Crystal record: InGaAl4Sb4As2 (Cm)

This crystal was derived from InGaAl4Sb6 (Cm; itself made from AlSb by substitution) by replacing 33.3% of the Sb by As in an ordered pattern.

The geometry is from HSE06 (VASP, 450 eV cutoff) under symmetry constraints. Values from r2SCAN (VASP) and the machine-learned potential PET-OMAD-S follow a separate relaxation.

Computing times, on virtual CPUs of a shared AMD EPYC server
Method | k-points | One run
HSE06 (VASP) | 3×2×3 | not given
r2SCAN (VASP) | 6×4×6 | not given
r2SCAN+D3(BJ) (GPAW) | 6×4×6 | 16 min on 8 CPUs
M06 (VASP) | 3×2×3 | not given
PET-OMAD-S | n/a | under 1 s on 1 CPU
One run is the wall time to compute the 12-atom cell from scratch, at fixed geometry with those k-points, plus any analysis of its bands, orbitals and charges, which differs between methods. Semilocal runs correct the energies, forces and stresses of HSE06 (VASP) for a coarse k-mesh, and a single run's time leaves them out.

Spin-orbit coupling is left out of the properties listed below, though the crystal holds Sb. The HSE06 k-mesh is coarse, which can put its gap about 0.1 eV off.

Band gap (eV): HSE06 gives 0.84, r2SCAN gives 0.44
Formation energy (eV/atom): HSE06 gives −0.326, r2SCAN gives −0.310, PET-OMAD-S gives −0.166
Volume per atom (Å³): HSE06 gives 27.96, r2SCAN gives 28.06, PET-OMAD-S gives 27.75
Bulk modulus (GPa): PET-OMAD-S gives 53

In HSE06 the gap is direct; the valence edge is mainly Sb p. GAM in the program VASP disagrees on the formation energy, giving 0.192 eV/atom. M06 typically makes a semiconductor's gap 0.5 eV too wide. The hybrid M06 in the program VASP disagrees on the band gap, giving 1.35 eV.

At 0 K, PET-OMAD-S finds no imaginary vibration in a supercell of 24 atoms. Its HSE06 energy of mixing from InGaAl4Sb6 and InGaAl4As6 in the Cm structure is +32 meV/atom.

The crystal is monoclinic (Cm). Its primitive cell in POSCAR format:
InGaAl4Sb4As2
1.0
0 4.2874 0
-2.4775 0 7.0165
11.1527 -2.1437 0.0014
Al Ga In Sb As
4 1 1 4 2
Direct
0.0075 0.0084 0.0149
0.3308 0.9829 0.6616
0.4966 0.4955 0.9931
0.8316 0.5126 0.6631
0.6635 0.0071 0.327
0.1704 0.4918 0.3407
0.4589 0.1197 0.9177
0.7902 0.1265 0.5803
0.9575 0.6306 0.915
0.6218 0.6322 0.2436
0.1253 0.1154 0.2507
0.2961 0.6272 0.5921